Relaxed structures: C5FeO5

Hydrostatic pressure was applied to C5FeO5. The atoms and the lattice relaxed at each pressure.

C5FeO5 (C2/c), at 2 GPa, relaxed in r2SCAN+D3(BJ):
{"group": "C2/c", "cell": {"a": 11.096, "b": 6.398, "c": 8.706, "beta": 108.69}, "sites": [["C", "4e", 0, 0.1197, 0.75], ["C", "8f", 0.088, 0.3036, 0.4223], ["C", "8f", 0.1329, 0.1536, 0.1764], ["Fe", "4e", 0, 0.1573, 0.25], ["O", "4e", 0, 0.2984, 0.75], ["O", "8f", 0.1435, 0.4002, 0.5329], ["O", "8f", 0.217, 0.1491, 0.1283]]}

C5FeO5 (C2/c), at 2 GPa, relaxed in r2SCAN+rVV10:
{"group": "C2/c", "cell": {"a": 11.063, "b": 6.374, "c": 8.673, "beta": 108.74}, "sites": [["C", "4e", 0, 0.1217, 0.75], ["C", "8f", 0.0883, 0.3035, 0.423], ["C", "8f", 0.1333, 0.1527, 0.1761], ["Fe", "4e", 0, 0.1564, 0.25], ["O", "4e", 0, 0.3011, 0.75], ["O", "8f", 0.1437, 0.401, 0.534], ["O", "8f", 0.2177, 0.1483, 0.1278]]}

C5FeO5 (C2/c), at 4 GPa, relaxed in r2SCAN+D3(BJ):
{"group": "C2/c", "cell": {"a": 10.876, "b": 6.265, "c": 8.521, "beta": 109.05}, "sites": [["C", "4e", 0, 0.1276, 0.75], ["C", "8f", 0.0895, 0.3037, 0.4256], ["C", "8f", 0.1346, 0.1501, 0.1744], ["Fe", "4e", 0, 0.1539, 0.25], ["O", "4e", 0, 0.3099, 0.75], ["O", "8f", 0.1452, 0.404, 0.5386], ["O", "8f", 0.2197, 0.1453, 0.1246]]}

C5FeO5 (C2/c), at 4 GPa, relaxed in r2SCAN+rVV10:
{"group": "C2/c", "cell": {"a": 10.852, "b": 6.247, "c": 8.502, "beta": 109.1}, "sites": [["C", "4e", 0, 0.1294, 0.75], ["C", "8f", 0.0897, 0.3033, 0.4262], ["C", "8f", 0.1348, 0.1492, 0.1741], ["Fe", "4e", 0, 0.153, 0.25], ["O", "4e", 0, 0.3123, 0.75], ["O", "8f", 0.1454, 0.4041, 0.5395], ["O", "8f", 0.2201, 0.1445, 0.124]]}

C5FeO5 (C2/c), at 6 GPa, relaxed in r2SCAN+D3(BJ):
{"group": "C2/c", "cell": {"a": 10.718, "b": 6.169, "c": 8.4, "beta": 109.38}, "sites": [["C", "4e", 0, 0.1332, 0.75], ["C", "8f", 0.0906, 0.3035, 0.4281], ["C", "8f", 0.1355, 0.1474, 0.1729], ["Fe", "4e", 0, 0.1515, 0.25], ["O", "4e", 0, 0.3182, 0.75], ["O", "8f", 0.1462, 0.4063, 0.5428], ["O", "8f", 0.2211, 0.142, 0.1215]]}

C5FeO5 (C2/c), at 6 GPa, relaxed in r2SCAN+rVV10:
{"group": "C2/c", "cell": {"a": 10.699, "b": 6.155, "c": 8.386, "beta": 109.42}, "sites": [["C", "4e", 0, 0.1347, 0.75], ["C", "8f", 0.0907, 0.3032, 0.4285], ["C", "8f", 0.1357, 0.1468, 0.1727], ["Fe", "4e", 0, 0.1507, 0.25], ["O", "4e", 0, 0.3201, 0.75], ["O", "8f", 0.1463, 0.4066, 0.5435], ["O", "8f", 0.2215, 0.1415, 0.1211]]}
